Relaxed structures: IrAl

Hydrostatic pressure was applied to IrAl. The atoms and the lattice relaxed at each pressure.

IrAl (Pm-3m), at 2.5 GPa, relaxed in r2SCAN (VASP):
{"group": "Pm-3m", "cell": {"a": 2.984}, "sites": [["Al", "1a", 0, 0, 0], ["Ir", "1b", 0.5, 0.5, 0.5]]}

IrAl (Pm-3m), at 2.5 GPa, relaxed in SCAN (GPAW):
{"group": "Pm-3m", "cell": {"a": 2.96}, "sites": [["Al", "1a", 0, 0, 0], ["Ir", "1b", 0.5, 0.5, 0.5]]}

IrAl (Pm-3m), at 5 GPa, relaxed in r2SCAN (VASP):
{"group": "Pm-3m", "cell": {"a": 2.975}, "sites": [["Al", "1a", 0, 0, 0], ["Ir", "1b", 0.5, 0.5, 0.5]]}

IrAl (Pm-3m), at 5 GPa, relaxed in SCAN (GPAW):
{"group": "Pm-3m", "cell": {"a": 2.951}, "sites": [["Al", "1a", 0, 0, 0], ["Ir", "1b", 0.5, 0.5, 0.5]]}

IrAl (Pm-3m), at 7.5 GPa, relaxed in r2SCAN (VASP):
{"group": "Pm-3m", "cell": {"a": 2.966}, "sites": [["Al", "1a", 0, 0, 0], ["Ir", "1b", 0.5, 0.5, 0.5]]}

IrAl (Pm-3m), at 7.5 GPa, relaxed in PBE (ABINIT):
{"group": "Pm-3m", "cell": {"a": 2.985}, "sites": [["Al", "1a", 0, 0, 0], ["Ir", "1b", 0.5, 0.5, 0.5]]}

IrAl (Pm-3m), at 7.5 GPa, relaxed in SCAN (GPAW):
{"group": "Pm-3m", "cell": {"a": 2.943}, "sites": [["Al", "1a", 0, 0, 0], ["Ir", "1b", 0.5, 0.5, 0.5]]}
